Tetragonal Tl2InBr4Cl from first principles

This crystal was built from Cs2InCl5 (I4mm) by replacing 80% of the Cl by Br in an ordered pattern, then replacing Cs by Tl.

How was it computed?
We optimised the atoms and lattice with plane-wave r2SCAN in VASP, keeping the symmetry. For comparison we relaxed it with the hybrid HSE06 (VASP) and PBEsol (Quantum ESPRESSO).

Computing times, on virtual CPUs of a shared Intel Xeon server
Method | k-points | One run
r2SCAN (VASP) | 5×5×5 | not given
r2SCAN (GPAW) | 5×5×5 | 7 min on 8 CPUs
PBEsol (Quantum ESPRESSO) | 5×5×5 | not given
MVS (VASP) | 5×5×5 | not given
HSE06 (VASP) | 3×3×3 | not given
CAM-B3LYP (VASP) | 3×3×3 | not given
One run is the wall time to compute the 8-atom cell from scratch, at fixed geometry with those k-points, plus any analysis of its bands, orbitals and charges, which differs between methods. Semilocal runs correct the energies, forces and stresses of HSE06 (VASP) for a coarse k-mesh, and a single run's time leaves them out.

A machine-learned potential finds that this structure, once disturbed, distorts and gains at least 18 meV per atom. Spin-orbit coupling is left out of the properties listed below, though the crystal holds Tl. The formation energy's elemental references include the Br2 molecule.

What does the calculation predict?
Band gap (eV): r2SCAN gives 3.24, HSE06 gives 3.97, PBEsol gives 2.71
Formation energy (eV/atom): r2SCAN gives −1.126, HSE06 gives −1.026, PBEsol gives −0.953
Volume per atom (Å³): r2SCAN gives 36.33, HSE06 gives 40.68, PBEsol gives 34.78
Harmonic-mean electron mass (m_e): r2SCAN gives 0.610

In r2SCAN the gap is direct; the valence edge is mainly Br p; the conduction edge is mainly In s and Br p. CAM-B3LYP typically makes a semiconductor's gap 2.5 eV too wide. The hybrid CAM-B3LYP in the program VASP disagrees on the band gap, giving 6.63 eV.

What is known of its stability?
At 0 K, the machine-learned potential PET-OMat-S finds a vibration that is very soft or unstable.

Where are the atoms?
data_Tl2InBr4Cl
_symmetry_space_group_name_H-M 'I4mm'
_symmetry_Int_Tables_number 107
_cell_length_a 7.782
_cell_length_b 7.782
_cell_length_c 9.598
_cell_angle_alpha 90
_cell_angle_beta 90
_cell_angle_gamma 90
loop_
_atom_site_label
_atom_site_fract_x
_atom_site_fract_y
_atom_site_fract_z
Cl1 0 0 0.0297
Br1 0.265 0.265 0.2276
In1 0 0 0.7821
Tl1 0 0.5 0.0253